Relaxed structures: LiNiO2

In LiNiO2, one Li atom in 8 was replaced by Mg, Zn or Pb. All runs used one cell of 32 atoms, in which the atoms and the lattice relaxed.

LiNiO2 (I41/amd), relaxed in PBE (VASP):
{"group": "I4_1/amd", "origin": 2, "cell": {"a": 4.008, "c": 8.326}, "sites": [["Li", "4b", 0, 0.25, 0.375], ["Ni", "4a", 0, 0.25, 0.875], ["O", "8e", 0, 0.25, 0.1022]]}

Mg substituting for Li in LiNiO2 (I41/amd), 1 in 8, relaxed in PBE (VASP):
{"group": "I-42m", "cell": {"a": 5.725, "c": 16.537}, "sites": [["Li", "2b", 0, 0, 0.5], ["Li", "4d", 0, 0.5, 0.25], ["Li", "8i", 0.2471, 0.2471, 0.3695], ["Mg", "2a", 0, 0, 0], ["Ni", "4c", 0, 0.5, 0], ["Ni", "4e", 0, 0, 0.2482], ["Ni", "8i", 0.2475, 0.2475, 0.6262], ["O", "4e", 0, 0, 0.1311], ["O", "4e", 0, 0, 0.3624], ["O", "8h", 0, 0.5, 0.1145], ["O", "8i", 0.2494, 0.2494, 0.2401], ["O", "8i", 0.2497, 0.2497, 0.5106]]}

Mg substituting for Li in LiNiO2 (I41/amd), 1 in 8, relaxed in r2SCAN (VASP):
{"group": "I-42m", "cell": {"a": 5.667, "c": 16.184}, "sites": [["Li", "2b", 0, 0, 0.5], ["Li", "4d", 0, 0.5, 0.25], ["Li", "8i", 0.247, 0.247, 0.3702], ["Mg", "2a", 0, 0, 0], ["Ni", "4c", 0, 0.5, 0], ["Ni", "4e", 0, 0, 0.2485], ["Ni", "8i", 0.2476, 0.2476, 0.6263], ["O", "4e", 0, 0, 0.1305], ["O", "4e", 0, 0, 0.3639], ["O", "8h", 0, 0.5, 0.1159], ["O", "8i", 0.2494, 0.2494, 0.2413], ["O", "8i", 0.2499, 0.2499, 0.5094]]}

Zn substituting for Li in LiNiO2 (I41/amd), 1 in 8, relaxed in PBE (VASP):
{"group": "I-42m", "cell": {"a": 5.724, "c": 16.687}, "sites": [["Li", "2b", 0, 0, 0.5], ["Li", "4d", 0, 0.5, 0.25], ["Li", "8i", 0.2483, 0.2483, 0.3693], ["Ni", "4c", 0, 0.5, 0], ["Ni", "4e", 0, 0, 0.2494], ["Ni", "8i", 0.2475, 0.2475, 0.6268], ["O", "4e", 0, 0, 0.1344], ["O", "4e", 0, 0, 0.3627], ["O", "8h", 0, 0.5, 0.1138], ["O", "8i", 0.2483, 0.2483, 0.5119], ["O", "8i", 0.2499, 0.2499, 0.2398], ["Zn", "2a", 0, 0, 0]]}

Zn substituting for Li in LiNiO2 (I41/amd), 1 in 8, relaxed in r2SCAN (VASP):
{"group": "I-42m", "cell": {"a": 5.668, "c": 16.292}, "sites": [["Li", "2b", 0, 0, 0.5], ["Li", "4d", 0, 0.5, 0.25], ["Li", "8i", 0.2479, 0.2479, 0.3701], ["Ni", "4c", 0, 0.5, 0], ["Ni", "4e", 0, 0, 0.2493], ["Ni", "8i", 0.2473, 0.2473, 0.6267], ["O", "4e", 0, 0, 0.133], ["O", "4e", 0, 0, 0.3644], ["O", "8h", 0, 0.5, 0.1154], ["O", "8i", 0.2482, 0.2482, 0.5104], ["O", "8i", 0.25, 0.25, 0.2411], ["Zn", "2a", 0, 0, 0]]}
